KAgMgSeS (P-1)

KAgMgSeS was derived from KAgCdSe2 (P2/c) by replacing 50% of the Se by S in an ordered pattern, then replacing Cd by Mg.

Structure relaxed by r2SCAN in our DFT code. Also run on that structure: the hybrid HSE06 (VASP). Relaxed separately: PBEsol (our DFT code).

Computing times, on virtual CPUs of a shared AMD EPYC server
Method | k-points | One run
r2SCAN (our DFT code) | 4×5×4 | 2.2 min on 1 CPU
PBEsol (our DFT code) | 4×5×4 | 83 s on 1 CPU
r2SCAN+D3(BJ) (our DFT code) | 4×5×4 | 62 s on 1 CPU
DD-r2SCANH (VASP) | 2×3×2 | not given
HSE06 (VASP) | 2×3×2 | not given
One run is the wall time to compute the 10-atom cell from scratch, at fixed geometry with those k-points, plus any analysis of its bands, orbitals and charges, which differs between methods. One run of DD-r2SCANH (VASP) leaves out the run for its permittivity.

The formation energy's elemental references include the S8 molecule.

data_KAgMgSeS
_symmetry_space_group_name_H-M 'P-1'
_symmetry_Int_Tables_number 2
_cell_length_a 6.21
_cell_length_b 6.255
_cell_length_c 7.393
_cell_angle_alpha 108.37
_cell_angle_beta 95.8
_cell_angle_gamma 91.39
loop_
_atom_site_label
_atom_site_fract_x
_atom_site_fract_y
_atom_site_fract_z
K1 0.2466 0.2438 0.0168
S1 0.1728 0.9297 0.2913
Se1 0.7692 0.4039 0.2635
Ag1 0.5 0 0.5
Ag2 0.5 0.5 0.5
Mg1 0.0014 0.7533 0.4974

Property | Method and value
Band gap (eV) | r2SCAN gives 2.46, HSE06 gives 2.98, PBEsol gives 2.15
Formation energy (eV/atom) | r2SCAN gives −1.117, PBEsol gives −0.934
Volume per atom (Å³) | r2SCAN gives 27.07, PBEsol gives 25.80
Mean static permittivity | PBEsol gives 11.9
Bulk modulus (GPa) | PBEsol gives 19
Harmonic-mean electron mass (m_e) | r2SCAN gives 0.444

The hybrid DD-r2SCANH in the program VASP disagrees on the band gap, giving 3.86 eV. The hybrid HSE06 in our DFT code has no result, as it relaxes the crystal to another structure.

At 0 K, r2SCAN finds a vibration that is very soft or unstable, though PBEsol finds no imaginary vibration at the zone centre.